NaCdP (P-6m2)

NaCdP was modelled from CsCdP (P-6m2) by replacing Cs by Na.

We optimised the atoms and lattice with plane-wave r2SCAN in VASP, keeping the symmetry. We then ran the hybrid HSE06 (VASP) on the result. For comparison we relaxed it with PBEsol (VASP) and the machine-learned potential PET-OMat-S.

Computing times, on virtual CPUs of a shared Intel Xeon server
Method | k-points | One run
r2SCAN (VASP) | 12×12×8 | not given
PBEsol (VASP) | 12×12×8 | not given
r2SCAN+D3(BJ) (GPAW) | 12×12×8 | 3.3 min on 2 CPUs
v2-sregTM (VASP) | 12×12×8 | not given
HSE03 (VASP) | 7×7×5 | not given
HSE06 (VASP) | 7×7×5 | not given
PET-OMat-S | n/a | under 1 s on 1 CPU
One run is the wall time to compute the 3-atom cell from scratch, at fixed geometry with those k-points, plus any analysis of its bands, orbitals and charges, which differs between methods.

The cell's proportions changed by 23% as it relaxed. A machine-learned potential finds that this structure, once disturbed, distorts and gains at least 54 meV per atom. The formation energy's elemental references include orthorhombic P. The density of states is a broadened average over interpolated bands, and can be 20% or more from the value at the Fermi level itself.

{"space_group": "P-6m2 (No. 187)", "abc_angstrom": [4.319, 4.319, 4.502], "angles": [90, 90, 120], "sites": [["P", "1f", 0.6667, 0.3333, 0.5], ["Cd", "1d", 0.3333, 0.6667, 0.5], ["Na", "1a", 0, 0, 0]]}

At 0 K, PBEsol finds no imaginary vibration at the zone centre, though PET-OMat-S finds it unstable, with imaginary vibration in a supercell of 24 atoms (down to 66i cm⁻¹).

Property | Method and value
Band gap (eV) | r2SCAN gives 0.35, HSE06 gives 0.60, PBEsol gives 0.00
Formation energy (eV/atom) | r2SCAN gives −0.334, PBEsol gives −0.217, PET-OMat-S gives −0.246
Volume per atom (Å³) | r2SCAN gives 24.24, PBEsol gives 23.92, PET-OMat-S gives 25.31
Bulk modulus (GPa) | PBEsol gives 37, PET-OMat-S gives 32
Density of states at E_F (states/eV per atom) | PBEsol gives 0.04
Shear modulus (GPa) | PBEsol gives 11, PET-OMat-S gives 10
Highest phonon at Γ (cm⁻¹) | PBEsol gives 294, PET-OMat-S gives 280

In r2SCAN the gap is indirect; the valence edge is mainly P p; the conduction edge is mainly P s and Cd s.